Monoclinic Hf2TiPd4As4 from first principles

The starting structure is a calculated one from the Open Quantum Materials Database.

VASP relaxed the cell in r2SCAN, with PBE PAW potentials (Ti_sv, As, Pd, Hf_pv), a 450 eV cutoff, Gaussian smearing of 0.1 eV. A copy was also relaxed with PBEsol (VASP) and the machine-learned potential PET-OMAD-S.

Computing times, on virtual CPUs of a shared Intel Xeon server
Method | k-points | One run
r2SCAN (VASP) | 5×8×4 | 5 min on 4 CPUs
PBEsol (VASP) | 5×8×4 | 2.9 min on 4 CPUs
OFR2 (VASP) | 5×8×4 | 5 min on 2 CPUs
M06-SX (VASP) | 3×5×2 | 11 min on 16 CPUs
HSE06 (VASP) | 3×5×2 | 8.5 min on 16 CPUs
PET-OMAD-S | n/a | under 1 s on 1 CPU
One run is the wall time to compute the 11-atom cell from scratch, at fixed geometry with those k-points, plus any analysis of its bands, orbitals and charges, which differs between methods.

Method | Formation energy (eV/atom) | Volume per atom (Å³) | Bulk modulus (GPa)
r2SCAN | −0.832 | 17.44 | n/a
PBEsol | −0.808 | 17.02 | n/a
PET-OMAD-S | −0.786 | 17.13 | 136

It has no band gap in r2SCAN.

At 0 K, PET-OMAD-S finds no imaginary vibration in a supercell of 44 atoms.

The crystal is monoclinic (Pm). Its primitive cell in extended XYZ format, in Å:
11
Lattice="6.4869 0 -0.0037 0 3.8621 0 -0.0944 0 7.6582" pbc="T T T"
Ti 3.207 0 0.98
As 4.317 0 3.256
As 1.238 0 5.239
As 4.497 1.931 7.189
As 1.53 1.931 1.503
Pd 3.838 0 5.676
Pd 0.556 0 2.849
Pd 5.303 1.931 1.909
Pd 1.909 1.931 6.694
Hf 0.003 0 0.003
Hf 5.868 1.931 4.742